Relaxed structures: PSF3

Hydrostatic pressure was applied to PSF3. The atoms and the lattice relaxed at each pressure.

PSF3 (Pmn21), relaxed in rev-vdW-DF2 (Quantum ESPRESSO):
{"group": "Pmn2_1", "cell": {"a": 6.684, "b": 5.929, "c": 4.809}, "sites": [["F", "2a", 0, 0.718, 0.3141], ["F", "4b", 0.1787, 0.6404, 0.8949], ["P", "2a", 0, 0.7894, 0.9999], ["S", "2a", 0, 0.0987, 0.9109]]}

PSF3 (Pmn21), relaxed in r2SCAN+D3(BJ) (VASP):
{"group": "Pmn2_1", "cell": {"a": 6.53, "b": 5.809, "c": 4.652}, "sites": [["F", "2a", 0, 0.7134, 0.3193], ["F", "4b", 0.1802, 0.6369, 0.8924], ["P", "2a", 0, 0.7855, 0.0001], ["S", "2a", 0, 0.0978, 0.9104]]}

PSF3 (Pmn21), at 2 GPa, relaxed in HSE06+D3 (VASP):
{"group": "Pmn2_1", "cell": {"a": 6.332, "b": 5.725, "c": 4.593}, "sites": [["F", "2a", 0, 0.7158, 0.3222], ["F", "4b", 0.1851, 0.6374, 0.8924], ["P", "2a", 0, 0.7875, 0.0002], ["S", "2a", 0, 0.103, 0.9076]]}

PSF3 (Pmn21), at 2 GPa, relaxed in rev-vdW-DF2 (Quantum ESPRESSO):
{"group": "Pmn2_1", "cell": {"a": 6.219, "b": 5.71, "c": 4.566}, "sites": [["F", "2a", 0, 0.7184, 0.3304], ["F", "4b", 0.1917, 0.636, 0.8912], ["P", "2a", 0, 0.7913, 0.9999], ["S", "2a", 0, 0.1109, 0.902]]}

PSF3 (Pmn21), at 2 GPa, relaxed in r2SCAN+D3(BJ) (VASP):
{"group": "Pmn2_1", "cell": {"a": 6.176, "b": 5.639, "c": 4.476}, "sites": [["F", "2a", 0, 0.7139, 0.3316], ["F", "4b", 0.1902, 0.6338, 0.8896], ["P", "2a", 0, 0.7873, 0.0001], ["S", "2a", 0, 0.1077, 0.9037]]}

PSF3 (Pmn21), at 4 GPa, relaxed in HSE06+D3 (VASP):
{"group": "Pmn2_1", "cell": {"a": 6.076, "b": 5.612, "c": 4.472}, "sites": [["F", "2a", 0, 0.7173, 0.3306], ["F", "4b", 0.1926, 0.636, 0.8911], ["P", "2a", 0, 0.7895, 0.0002], ["S", "2a", 0, 0.1099, 0.9018]]}

PSF3 (Pmn21), at 4 GPa, relaxed in rev-vdW-DF2 (Quantum ESPRESSO):
{"group": "Pmn2_1", "cell": {"a": 5.999, "b": 5.611, "c": 4.453}, "sites": [["F", "2a", 0, 0.7197, 0.3387], ["F", "4b", 0.1984, 0.6347, 0.8896], ["P", "2a", 0, 0.7931, 0], ["S", "2a", 0, 0.1169, 0.8967]]}

PSF3 (Pmn21), at 4 GPa, relaxed in r2SCAN+D3(BJ) (VASP):
{"group": "Pmn2_1", "cell": {"a": 5.982, "b": 5.552, "c": 4.383}, "sites": [["F", "2a", 0, 0.7149, 0.3383], ["F", "4b", 0.1961, 0.6323, 0.8886], ["P", "2a", 0, 0.7885, 0.0002], ["S", "2a", 0, 0.1128, 0.899]]}

PSF3 (Pmn21), at 6 GPa, relaxed in HSE06+D3 (VASP):
{"group": "Pmn2_1", "cell": {"a": 5.905, "b": 5.541, "c": 4.392}, "sites": [["F", "2a", 0, 0.7186, 0.3366], ["F", "4b", 0.1979, 0.635, 0.8899], ["P", "2a", 0, 0.7907, 0.0003], ["S", "2a", 0, 0.1143, 0.8979]]}

PSF3 (Pmn21), at 6 GPa, relaxed in rev-vdW-DF2 (Quantum ESPRESSO):
{"group": "Pmn2_1", "cell": {"a": 5.852, "b": 5.543, "c": 4.377}, "sites": [["F", "2a", 0, 0.72, 0.3441], ["F", "4b", 0.203, 0.6332, 0.8887], ["P", "2a", 0, 0.794, 0.9999], ["S", "2a", 0, 0.1208, 0.8932]]}

PSF3 (Pmn21), at 6 GPa, relaxed in r2SCAN+D3(BJ) (VASP):
{"group": "Pmn2_1", "cell": {"a": 5.848, "b": 5.491, "c": 4.315}, "sites": [["F", "2a", 0, 0.716, 0.3434], ["F", "4b", 0.2002, 0.6314, 0.8878], ["P", "2a", 0, 0.7898, 0.0001], ["S", "2a", 0, 0.1166, 0.8956]]}

PSF3 (Pmn21), at 8 GPa, relaxed in HSE06+D3 (VASP):
{"group": "Pmn2_1", "cell": {"a": 5.781, "b": 5.486, "c": 4.33}, "sites": [["F", "2a", 0, 0.7194, 0.3412], ["F", "4b", 0.2018, 0.634, 0.8892], ["P", "2a", 0, 0.7916, 0.0004], ["S", "2a", 0, 0.1174, 0.8947]]}

PSF3 (Pmn21), at 8 GPa, relaxed in rev-vdW-DF2 (Quantum ESPRESSO):
{"group": "Pmn2_1", "cell": {"a": 5.742, "b": 5.49, "c": 4.316}, "sites": [["F", "2a", 0, 0.7207, 0.3487], ["F", "4b", 0.2064, 0.6324, 0.8879], ["P", "2a", 0, 0.7951, 0.0002], ["S", "2a", 0, 0.1239, 0.8899]]}

PSF3 (Pmn21), at 8 GPa, relaxed in r2SCAN+D3(BJ) (VASP):
{"group": "Pmn2_1", "cell": {"a": 5.744, "b": 5.444, "c": 4.263}, "sites": [["F", "2a", 0, 0.7166, 0.3473], ["F", "4b", 0.2035, 0.6308, 0.8871], ["P", "2a", 0, 0.7907, 0.0002], ["S", "2a", 0, 0.1196, 0.893]]}
